Relaxed structures: Mo2Zn

Films of Mo2Zn with (10-10) faces were cut to different thicknesses. Each has the bulk's composition, and bare surfaces. Indices refer to the conventional cell of the ordered crystal (P-3m1). On the cubic axes of the simpler crystal in which Zn and Mo aren't told apart, (10-10) is of the type {211}. The in-plane lattice was held at the bulk's, and all atoms relaxed.

Mo2Zn (P-3m1), relaxed in PBEsol:
{"group": "P-3m1", "cell": {"a": 4.416, "c": 2.629}, "sites": [["Mo", "2d", "1/3", "2/3", 0.3675], ["Zn", "1a", 0, 0, 0]]}

Mo2Zn (P-3m1), relaxed in r2SCAN+D3(BJ):
{"group": "P-3m1", "cell": {"a": 4.416, "c": 2.643}, "sites": [["Mo", "2d", "1/3", "2/3", 0.3679], ["Zn", "1a", 0, 0, 0]]}

The (10-10) surface of Mo2Zn (P-3m1), 7.7 Å film, relaxed in r2SCAN:
6
Lattice="4.4369 0 0 0 2.657 0 0 0 19.3765" pbc="T T F"
Mo 0 1.091 6.773
Zn 2.218 2.483 7.574
Mo 0 1.797 9.057
Mo 2.218 0.86 10.32
Zn 0 0.174 11.803
Mo 2.218 1.566 12.604

The (10-10) surface of Mo2Zn (P-3m1), 7.7 Å film, relaxed in PBEsol:
6
Lattice="4.4163 0 0 0 2.6291 0 0 0 19.3765" pbc="T T F"
Mo 0 1.076 6.788
Zn 2.208 2.439 7.58
Mo 0 1.79 9.066
Mo 2.208 0.839 10.311
Zn 0 0.19 11.797
Mo 2.208 1.553 12.588

The (10-10) surface of Mo2Zn (P-3m1), 7.7 Å film, relaxed in r2SCAN+D3(BJ):
6
Lattice="4.4163 0 0 0 2.6429 0 0 0 19.3765" pbc="T T F"
Mo 0 1.096 6.759
Zn 2.208 2.49 7.589
Mo 0 1.782 9.052
Mo 2.208 0.86 10.324
Zn 0 0.153 11.788
Mo 2.208 1.547 12.618

The (10-10) surface of Mo2Zn (P-3m1), 11.5 Å film, relaxed in r2SCAN:
9
Lattice="4.4369 0 0 0 2.657 0 0 0 23.2024" pbc="T T F"
Mo 0 1.127 6.714
Zn 2.218 2.571 7.617
Mo 0 1.784 9.024
Mo 2.218 0.982 10.353
Zn 0 0 11.601
Mo 2.218 1.675 12.849
Mo 0 0.873 14.179
Zn 2.218 0.086 15.586
Mo 0 1.53 16.488

The (10-10) surface of Mo2Zn (P-3m1), 11.5 Å film, relaxed in PBEsol:
9
Lattice="4.4163 0 0 0 2.6291 0 0 0 23.2024" pbc="T T F"
Mo 0 1.118 6.736
Zn 2.208 2.533 7.627
Mo 0 1.784 9.036
Mo 2.208 0.968 10.358
Zn 0 0 11.601
Mo 2.208 1.661 12.845
Mo 0 0.845 14.166
Zn 2.208 0.096 15.576
Mo 0 1.511 16.467

The (10-10) surface of Mo2Zn (P-3m1), 11.5 Å film, relaxed in r2SCAN+D3(BJ):
9
Lattice="4.4163 0 0 0 2.6429 0 0 0 23.2024" pbc="T T F"
Mo 0 1.134 6.711
Zn 2.208 2.576 7.636
Mo 0 1.781 9.027
Mo 2.208 0.979 10.356
Zn 0 0 11.601
Mo 2.208 1.663 12.847
Mo 0 0.862 14.176
Zn 2.208 0.067 15.567
Mo 0 1.509 16.492

The (10-10) surface of Mo2Zn (P-3m1), 15.3 Å film, relaxed in r2SCAN:
12
Lattice="4.4369 0 0 0 2.657 0 0 0 27.0283" pbc="T T F"
Mo 0 1.131 6.707
Zn 2.218 2.568 7.61
Mo 0 1.789 9.024
Mo 2.218 0.981 10.326
Zn 0 0.042 11.619
Mo 2.218 1.671 12.847
Mo 0 0.986 14.181
Zn 2.218 2.615 15.409
Mo 0 1.676 16.702
Mo 2.218 0.868 18.004
Zn 0 0.089 19.419
Mo 2.218 1.526 20.321

The (10-10) surface of Mo2Zn (P-3m1), 15.3 Å film, relaxed in PBEsol:
12
Lattice="4.4163 0 0 0 2.6291 0 0 0 27.0283" pbc="T T F"
Mo 0 1.12 6.741
Zn 2.208 2.528 7.625
Mo 0 1.794 9.046
Mo 2.208 0.969 10.338
Zn 0 0.046 11.629
Mo 2.208 1.658 12.848
Mo 0 0.972 14.18
Zn 2.208 2.583 15.399
Mo 0 1.66 16.69
Mo 2.208 0.835 17.982
Zn 0 0.102 19.403
Mo 2.208 1.509 20.288

The (10-10) surface of Mo2Zn (P-3m1), 15.3 Å film, relaxed in r2SCAN+D3(BJ):
12
Lattice="4.4163 0 0 0 2.6429 0 0 0 27.0283" pbc="T T F"
Mo 0 1.135 6.711
Zn 2.208 2.573 7.64
Mo 0 1.783 9.035
Mo 2.208 0.98 10.337
Zn 0 0.041 11.623
Mo 2.208 1.665 12.852
Mo 0 0.978 14.176
Zn 2.208 2.602 15.406
Mo 0 1.663 16.691
Mo 2.208 0.859 17.994
Zn 0 0.07 19.389
Mo 2.208 1.508 20.317

The (10-10) surface of Mo2Zn (P-3m1), 19.1 Å film, relaxed in r2SCAN:
15
Lattice="4.4369 0 0 0 2.657 0 0 0 30.8542" pbc="T T F"
Mo 0 1.121 6.695
Zn 2.218 2.557 7.599
Mo 0 1.774 9.015
Mo 2.218 0.969 10.314
Zn 0 0.035 11.608
Mo 2.218 1.668 12.843
Mo 0 0.985 14.155
Zn 2.218 0 15.427
Mo 0 1.672 16.699
Mo 2.218 0.989 18.012
Zn 0 2.622 19.246
Mo 2.218 1.688 20.54
Mo 0 0.883 21.84
Zn 2.218 0.1 23.255
Mo 0 1.536 24.159

The (10-10) surface of Mo2Zn (P-3m1), 19.1 Å film, relaxed in PBEsol:
15
Lattice="4.4163 0 0 0 2.6291 0 0 0 30.8542" pbc="T T F"
Mo 0 1.11 6.738
Zn 2.208 2.517 7.628
Mo 0 1.777 9.046
Mo 2.208 0.955 10.336
Zn 0 0.037 11.628
Mo 2.208 1.655 12.854
Mo 0 0.971 14.161
Zn 2.208 0 15.427
Mo 0 1.658 16.693
Mo 2.208 0.975 18
Zn 0 2.592 19.227
Mo 2.208 1.674 20.518
Mo 0 0.853 21.808
Zn 2.208 0.112 23.226
Mo 0 1.52 24.116

The (10-10) surface of Mo2Zn (P-3m1), 19.1 Å film, relaxed in r2SCAN+D3(BJ):
15
Lattice="4.4163 0 0 0 2.6429 0 0 0 30.8542" pbc="T T F"
Mo 0 1.124 6.709
Zn 2.208 2.56 7.638
Mo 0 1.767 9.035
Mo 2.208 0.967 10.335
Zn 0 0.033 11.621
Mo 2.208 1.662 12.855
Mo 0 0.979 14.159
Zn 2.208 0 15.427
Mo 0 1.664 16.695
Mo 2.208 0.981 17.999
Zn 0 2.61 19.233
Mo 2.208 1.676 20.52
Mo 0 0.876 21.82
Zn 2.208 0.083 23.216
Mo 0 1.519 24.145
